Relaxed structures: HfVSe4

Biaxial strain was applied to HfVSe4 in the (0001) plane. Positive strain is tensile. The atoms and the rest of the lattice relaxed, so that the only stress is the imposed one.

HfVSe4 (P-3m1), spin-polarized, unstable to distortion according to a learned potential, relaxed in PBE+D3(BJ) (VASP):
{"group": "P-3m1", "cell": {"a": 3.557, "c": 23.569}, "sites": [["Hf", "2c", 0, 0, 0.1306], ["Se", "2d", "1/3", "2/3", 0.2009], ["Se", "2d", "1/3", "2/3", 0.4432], ["Se", "2d", "1/3", "2/3", 0.6812], ["Se", "2d", "1/3", "2/3", 0.9395], ["V", "2c", 0, 0, 0.3809]]}

HfVSe4 (P-3m1), -2% biaxial strain in the (0001) plane, spin-polarized, relaxed in PBE+D3(BJ) (VASP):
{"group": "P-3m1", "cell": {"a": 3.486, "c": 23.838}, "sites": [["Hf", "2c", 0, 0, 0.13], ["Se", "2d", "1/3", "2/3", 0.2009], ["Se", "2d", "1/3", "2/3", 0.4432], ["Se", "2d", "1/3", "2/3", 0.6824], ["Se", "2d", "1/3", "2/3", 0.9408], ["V", "2c", 0, 0, 0.3804]]}

HfVSe4 (P-3m1), -1% biaxial strain in the (0001) plane, spin-polarized, relaxed in PBE+D3(BJ) (VASP):
{"group": "P-3m1", "cell": {"a": 3.522, "c": 23.702}, "sites": [["Hf", "2c", 0, 0, 0.1303], ["Se", "2d", "1/3", "2/3", 0.2009], ["Se", "2d", "1/3", "2/3", 0.4432], ["Se", "2d", "1/3", "2/3", 0.6818], ["Se", "2d", "1/3", "2/3", 0.9401], ["V", "2c", 0, 0, 0.3806]]}

HfVSe4 (P-3m1), +1% biaxial strain in the (0001) plane, spin-polarized, relaxed in PBE+D3(BJ) (VASP):
{"group": "P-3m1", "cell": {"a": 3.593, "c": 23.42}, "sites": [["Hf", "2c", 0, 0, 0.131], ["Se", "2d", "1/3", "2/3", 0.201], ["Se", "2d", "1/3", "2/3", 0.4433], ["Se", "2d", "1/3", "2/3", 0.6805], ["Se", "2d", "1/3", "2/3", 0.9389], ["V", "2c", 0, 0, 0.3812]]}

HfVSe4 (P-3m1), +2% biaxial strain in the (0001) plane, spin-polarized, relaxed in PBE+D3(BJ) (VASP):
{"group": "P-3m1", "cell": {"a": 3.629, "c": 23.283}, "sites": [["Hf", "2c", 0, 0, 0.1313], ["Se", "2d", "1/3", "2/3", 0.201], ["Se", "2d", "1/3", "2/3", 0.4433], ["Se", "2d", "1/3", "2/3", 0.6798], ["Se", "2d", "1/3", "2/3", 0.9383], ["V", "2c", 0, 0, 0.3813]]}

HfVSe4 (P-3m1), +2% biaxial strain in the (0001) plane, other dimensions held, spin-polarized, relaxed in PBE+D3(BJ) (VASP):
{"group": "P-3m1", "cell": {"a": 3.629, "c": 23.571}, "sites": [["Hf", "2c", 0, 0, 0.1314], ["Se", "2d", "1/3", "2/3", 0.2004], ["Se", "2d", "1/3", "2/3", 0.4429], ["Se", "2d", "1/3", "2/3", 0.6791], ["Se", "2d", "1/3", "2/3", 0.9375], ["V", "2c", 0, 0, 0.3816]]}
